Computed properties of Hg5S4Se (Immm)

Hg5S4Se was modelled from Pb5S4Se (Immm; itself made from PbS by substitution) by replacing Pb by Sn, then replacing Sn by Hg.

We optimised the atoms and lattice with plane-wave PBE in VASP, keeping the symmetry. For comparison we relaxed it with the machine-learned potential PET-MAD-S 1.6.

Computing times, on virtual CPUs of a shared server
Method | k-points | One run
PBE (VASP) | 7×7×7 | 4.9 min on 2 CPUs
SCAN (VASP) | 7×7×7 | 4.6 min on 6 CPUs
PET-MAD-S 1.6 | n/a | under 1 s on 1 CPU
One run is the wall time to compute the 10-atom cell from scratch, at fixed geometry with those k-points, plus any analysis of its bands, orbitals and charges, which differs between methods.

A machine-learned potential finds that this structure, once disturbed, distorts and gains at least 116 meV per atom. The density of states is a broadened average over interpolated bands, and can be 20% or more from the value at the Fermi level itself. The formation energy's elemental references include the S8 molecule.

Property | PBE | PET-MAD-S 1.6
Formation energy (eV/atom) | 0.038 | −0.087
Volume per atom (Å³) | 22.25 | 21.76
Density of states at E_F (states/eV per atom) | 0.40 | n/a
Highest phonon at Γ (cm⁻¹) | n/a | 230

It has no band gap in PBE. With 10×10×10 k-points in place of 7×7×7, PBE gives a density of states at E_F of 0.45 states/eV per atom.

At 0 K, local-orbital LDA in the program CP2K finds it unstable, with imaginary vibration at the zone centre (down to 87i cm⁻¹). In PBE it is unstable against its elements.

data_Hg5S4Se
_symmetry_space_group_name_H-M 'Immm'
_symmetry_Int_Tables_number 71
_cell_length_a 3.929
_cell_length_b 5.725
_cell_length_c 19.783
_cell_angle_alpha 90
_cell_angle_beta 90
_cell_angle_gamma 90
loop_
_atom_site_label
_atom_site_fract_x
_atom_site_fract_y
_atom_site_fract_z
S1 0 0.5 0.2019
S2 0.5 0 0.1019
Se1 0 0.5 0
Hg1 0 0 0.1986
Hg2 0 0 0.3946
Hg3 0 0 0